Relaxed structures: MgSc14Hf

One point defect at a time was put into MgSc14Hf: Sc vacancy (site 1 of 5); Sc interstitial. The perfect cell has 32 atoms. Its lattice was held, and the atoms relaxed.

A neutral Sc vacancy (site 1 of 5) in MgSc14Hf (P4/mmm), 32-atom cell, relaxed in r2SCAN:
{"group": "I4/mmm", "cell": {"a": 9.222, "c": 18.581}, "sites": [["Hf", "4d", 0, 0.5, 0.25], ["Mg", "4e", 0, 0, 0.2523], ["Sc", "2b", 0, 0, 0.5], ["Sc", "4c", 0, 0.5, 0], ["Sc", "8f", 0.25, 0.25, 0.25], ["Sc", "8h", 0.2437, 0.2437, 0], ["Sc", "16n", 0, 0.2581, 0.3755], ["Sc", "16n", 0, 0.2584, 0.1297]]}

A neutral Sc vacancy (site 1 of 5) in MgSc14Hf (P4/mmm), 32-atom cell, relaxed in PBEsol:
{"group": "I4/mmm", "cell": {"a": 9.08, "c": 18.109}, "sites": [["Hf", "4d", 0, 0.5, 0.25], ["Mg", "4e", 0, 0, 0.252], ["Sc", "2b", 0, 0, 0.5], ["Sc", "4c", 0, 0.5, 0], ["Sc", "8f", 0.25, 0.25, 0.25], ["Sc", "8h", 0.2462, 0.2462, 0], ["Sc", "16n", 0, 0.2572, 0.3756], ["Sc", "16n", 0, 0.2589, 0.1283]]}

A neutral Sc interstitial in MgSc14Hf (P4/mmm), 32-atom cell, relaxed in r2SCAN:
{"group": "Imm2", "cell": {"a": 9.222, "b": 18.581, "c": 9.222}, "sites": [["Hf", "4d", 0, 0.2523, 0.5059], ["Mg", "4d", 0, 0.254, 0.0039], ["Sc", "2a", 0, 0, 0.1864], ["Sc", "2a", 0, 0, 0.5151], ["Sc", "2a", 0, 0, 0.8955], ["Sc", "2b", 0, 0.5, 0.0152], ["Sc", "2b", 0, 0.5, 0.5019], ["Sc", "4c", 0.2092, 0.5, 0.7678], ["Sc", "4c", 0.2267, 0.5, 0.2443], ["Sc", "4d", 0, 0.1385, 0.7434], ["Sc", "4d", 0, 0.1443, 0.265], ["Sc", "4d", 0, 0.3666, 0.7447], ["Sc", "4d", 0, 0.3708, 0.2662], ["Sc", "8e", 0.2373, 0.1227, 0.4982], ["Sc", "8e", 0.2375, 0.1188, 0.0105], ["Sc", "8e", 0.2499, 0.247, 0.7548]]}

A neutral Sc interstitial in MgSc14Hf (P4/mmm), 32-atom cell, relaxed in PBEsol:
{"group": "Imm2", "cell": {"a": 9.08, "b": 18.109, "c": 9.08}, "sites": [["Hf", "4d", 0, 0.2537, 0.5056], ["Mg", "4d", 0, 0.254, 0.001], ["Sc", "2a", 0, 0, 0.2057], ["Sc", "2a", 0, 0, 0.523], ["Sc", "2a", 0, 0, 0.9242], ["Sc", "2b", 0, 0.5, 0.015], ["Sc", "2b", 0, 0.5, 0.4978], ["Sc", "4c", 0.2079, 0.5, 0.7635], ["Sc", "4c", 0.2358, 0.5, 0.2436], ["Sc", "4d", 0, 0.1343, 0.7415], ["Sc", "4d", 0, 0.1466, 0.2615], ["Sc", "4d", 0, 0.3678, 0.7437], ["Sc", "4d", 0, 0.3732, 0.264], ["Sc", "8e", 0.2388, 0.124, 0.4944], ["Sc", "8e", 0.2403, 0.1201, 0.0114], ["Sc", "8e", 0.2483, 0.2456, 0.7531]]}
